Relaxed structures: ScCuO2

In ScCuO2 at 1.5 GPa, every Sc atom was replaced by Y, In or Lu. Each began in the structure of ScCuO2, and the atoms and the lattice relaxed at 1.5 GPa within its symmetry.

ScCuO2 (R-3m), at 1.5 GPa, relaxed in r2SCAN (VASP):
{"group": "R-3m", "cell": {"a": 3.209, "c": 17.074}, "sites": [["Cu", "3a", 0, 0, 0], ["O", "6c", 0, 0, 0.1068], ["Sc", "3b", 0, 0, 0.5]]}

ScCuO2 (R-3m), at 1.5 GPa, relaxed in AM05 (SIESTA):
{"group": "R-3m", "cell": {"a": 3.189, "c": 17.022}, "sites": [["Cu", "3a", 0, 0, 0], ["O", "6c", 0, 0, 0.1072], ["Sc", "3b", 0, 0, 0.5]]}

YCuO2 (R-3m), at 1.5 GPa, relaxed in r2SCAN (VASP):
{"group": "R-3m", "cell": {"a": 3.513, "c": 17.027}, "sites": [["Cu", "3a", 0, 0, 0], ["O", "6c", 0, 0, 0.1064], ["Y", "3b", 0, 0, 0.5]]}

YCuO2 (R-3m), at 1.5 GPa, relaxed in PBEsol (VASP):
{"group": "R-3m", "cell": {"a": 3.494, "c": 16.904}, "sites": [["Cu", "3a", 0, 0, 0], ["O", "6c", 0, 0, 0.1066], ["Y", "3b", 0, 0, 0.5]]}

YCuO2 (R-3m), at 1.5 GPa, relaxed in AM05 (SIESTA):
{"group": "R-3m", "cell": {"a": 3.504, "c": 16.982}, "sites": [["Cu", "3a", 0, 0, 0], ["O", "6c", 0, 0, 0.1068], ["Y", "3b", 0, 0, 0.5]]}

InCuO2 (R-3m), at 1.5 GPa, relaxed in r2SCAN (VASP):
{"group": "R-3m", "cell": {"a": 3.295, "c": 17.366}, "sites": [["Cu", "3a", 0, 0, 0], ["In", "3b", 0, 0, 0.5], ["O", "6c", 0, 0, 0.1055]]}

InCuO2 (R-3m), at 1.5 GPa, relaxed in PBEsol (VASP):
{"group": "R-3m", "cell": {"a": 3.293, "c": 17.292}, "sites": [["Cu", "3a", 0, 0, 0], ["In", "3b", 0, 0, 0.5], ["O", "6c", 0, 0, 0.1053]]}

InCuO2 (R-3m), at 1.5 GPa, relaxed in AM05 (SIESTA):
{"group": "R-3m", "cell": {"a": 3.317, "c": 17.35}, "sites": [["Cu", "3a", 0, 0, 0], ["In", "3b", 0, 0, 0.5], ["O", "6c", 0, 0, 0.1054]]}

LuCuO2 (R-3m), at 1.5 GPa, relaxed in r2SCAN (VASP):
{"group": "R-3m", "cell": {"a": 3.419, "c": 17.119}, "sites": [["Cu", "3a", 0, 0, 0], ["Lu", "3b", 0, 0, 0.5], ["O", "6c", 0, 0, 0.1062]]}

LuCuO2 (R-3m), at 1.5 GPa, relaxed in PBEsol (VASP):
{"group": "R-3m", "cell": {"a": 3.404, "c": 17.006}, "sites": [["Cu", "3a", 0, 0, 0], ["Lu", "3b", 0, 0, 0.5], ["O", "6c", 0, 0, 0.1063]]}

LuCuO2 (R-3m), at 1.5 GPa, relaxed in AM05 (SIESTA):
{"group": "R-3m", "cell": {"a": 3.406, "c": 17.066}, "sites": [["Cu", "3a", 0, 0, 0], ["Lu", "3b", 0, 0, 0.5], ["O", "6c", 0, 0, 0.1066]]}
